YSc2In2N5 (R-3m)

The starting structure is that of ScN (Fm-3m), with 2/5 of the Sc replaced by In and 1/5 of the Sc replaced by Y in one ordered arrangement.

Method
We optimised the atoms and lattice with plane-wave PBE in VASP, keeping the symmetry. For comparison we relaxed it with the machine-learned potential MACE-MPA-0.

Computing times, on virtual CPUs of a shared server
Method | k-points | One run
PBE (VASP) | 9×9×9 | 4.4 min on 2 CPUs
MACE-MPA-0 | n/a | under 1 s on 1 CPU
One run is the wall time to compute the 10-atom cell from scratch, at fixed geometry with those k-points, plus any analysis of its bands, orbitals and charges, which differs between methods.

Structure
The crystal is trigonal (R-3m). Its primitive cell in fractional coordinates:
a, b, c = 3.331, 3.331, 13.414 Å; α, β, γ = 90°, 97.13°, 120°
N 0.793 0.8965 0.6895
N 0 0.5 0.5
N 0.207 0.1035 0.3105
N 0.4028 0.7014 0.1041
N 0.5972 0.2986 0.8959
Sc 0.398 0.199 0.597
Sc 0.602 0.801 0.403
Y 0 0 0
In 0.1953 0.5977 0.793
In 0.8047 0.4023 0.207

Y has 6 N at 2.37 Å; Sc has 6 N at 2.28 to 2.31 Å; In has 6 N at 2.36 Å.

Properties
Band gap (eV): PBE gives 1.33
Formation energy (eV/atom): PBE gives −0.951, MACE-MPA-0 gives −0.986
Volume per atom (Å³): PBE gives 12.76, MACE-MPA-0 gives 12.72
Bulk modulus (GPa): MACE-MPA-0 gives 158
Harmonic-mean electron mass (m_e): PBE gives 0.592
Harmonic-mean hole mass (m_e): PBE gives 0.43

In PBE the gap is indirect; the valence edge is mainly N p; the conduction edge is mainly Sc d.

Stability
At 0 K, MACE-MPA-0 finds no imaginary vibration in a supercell of 40 atoms.